Relaxed structures: CaMgC4

One point defect at a time was put into CaMgC4: C vacancy (site 4 of 4); Ca vacancy; Mg interstitial. The perfect cell has 24 atoms. Its lattice was held, and the atoms relaxed.

A neutral C vacancy (site 4 of 4) in CaMgC4 (Cm), 24-atom cell, spin-polarized, relaxed in PBE (GPAW):
23
Lattice="0 7.3521 0 -2.0033 -3.676 6.6664 6.9799 -3.676 0.1072" pbc="T T T"
C 3.49 0 0.13
C 6.547 -1.701 0.235
C 6.547 1.701 0.235
C 3.121 3.676 0.266
Ca 1.123 0 1.471
Ca 0.99 3.676 1.65
Ca 4.429 -1.833 1.699
Ca 4.429 1.833 1.699
C 5.736 -3.676 2.932
C 2.106 -1.774 3.031
C 2.106 1.774 3.031
C 5.462 0 3.218
C -0.421 0 3.774
C -0.512 3.676 3.866
C 2.823 -2.081 4.02
C 2.823 2.081 4.02
Mg 0.499 -1.77 4.956
Mg 0.499 1.77 4.956
Mg 3.992 0 5.061
Mg 3.43 -3.676 5.498
C -1.345 -1.864 6.186
C 2.135 0 6.191
C -1.345 1.864 6.186

A neutral Mg interstitial in CaMgC4 (Cm), 24-atom cell, relaxed in PBE (GPAW):
25
Lattice="0 7.3521 0 -2.0033 -3.676 6.6664 6.9799 -3.676 0.1072" pbc="T T T"
C 3.291 3.676 0.092
C 6.603 -1.77 0.317
C 2.982 0 0.33
C 6.603 1.77 0.317
Ca 1.104 3.676 1.496
Ca 4.461 -1.883 1.564
Ca 0.811 0 1.607
Ca 4.461 1.883 1.564
C 1.94 -1.798 2.975
C 1.94 1.798 2.975
C 5.547 -3.676 3.053
C 5.017 0 3.443
C -0.757 3.676 3.731
C 2.797 -2.322 3.755
Mg 2.834 0 3.767
C 2.797 2.322 3.755
C -0.564 0 3.864
Mg 0.478 -1.842 4.969
Mg 0.478 1.842 4.969
Mg 3.931 -3.676 5.113
Mg 4.616 0 5.69
C 2.211 0 5.873
C -1.303 -1.779 6.189
C -1.303 1.779 6.189
C 2.028 -3.676 6.28
